Trigonal MgSn3Zn2O6 from first principles

This crystal was built from MgCd3Zn2O6 (P3m1; itself made from ZnO by substitution) by replacing Cd by Sn.

How was it computed?
We optimised the atoms and lattice with plane-wave PBE in our DFT code, keeping the symmetry. We then ran the hybrid HSE06@PBE (GPAW) on the result. For comparison we relaxed it with the machine-learned potential SevenNet-0.

Computing times, on virtual CPUs of a shared Intel Xeon (Granite Rapids) server
Method | k-points | One run
PBE (our DFT code) | 8×8×2 | 58 s on 1 CPU
r2SCAN (our DFT code) | 8×8×2 | 52 s on 1 CPU
HSE06@PBE (GPAW) | 5×5×1 | not given
SevenNet-0 | n/a | under 1 s on 1 CPU
One run is the wall time to compute the 12-atom cell from scratch, at fixed geometry with those k-points, plus any analysis of its bands, orbitals and charges, which differs between methods.

An atom moved by 1.0 Å as the cell relaxed, so its bonds may not be those that it was built with. A machine-learned potential finds that this structure, once disturbed, distorts and gains at least 39 meV per atom. The HSE06@PBE k-mesh misses a band edge, which was reached by a step of 0.31 eV along the PBE bands.

Where are the atoms?
The crystal is trigonal (P3m1). Its primitive cell in extended XYZ format, in Å:
12
Lattice="3.3903 0 0 -1.6952 -2.9361 0 0 0 -20.2093" pbc="T T T"
O 0 -1.957 -13.994
O 1.695 -0.979 -16.29
O 0 -1.957 -7.298
O 1.695 -0.979 -11.737
O 0 -1.957 -0.509
O 1.695 -0.979 -4.856
Mg 1.695 -0.979 -13.925
Zn 0 -1.957 -16.137
Zn 1.695 -0.979 -7.125
Sn 1.695 -0.979 -19.672
Sn 0 -1.957 -10.72
Sn 0 -1.957 -3.829

What does the calculation predict?
Method | Band gap (eV) | Formation energy (eV/atom) | Volume per atom (Å³) | Harmonic-mean hole mass (m_e)
PBE | 0.76 | −1.328 | 16.76 | 1.42
HSE06@PBE | 2.02 | n/a | n/a | n/a
SevenNet-0 | n/a | −1.390 | 16.39 | n/a

In PBE the gap is nearly direct; the valence edge is mainly O p and Zn d; the conduction edge is mainly Sn p and O p.

What is known of its stability?
At 0 K, PBE finds a vibration that is very soft or unstable.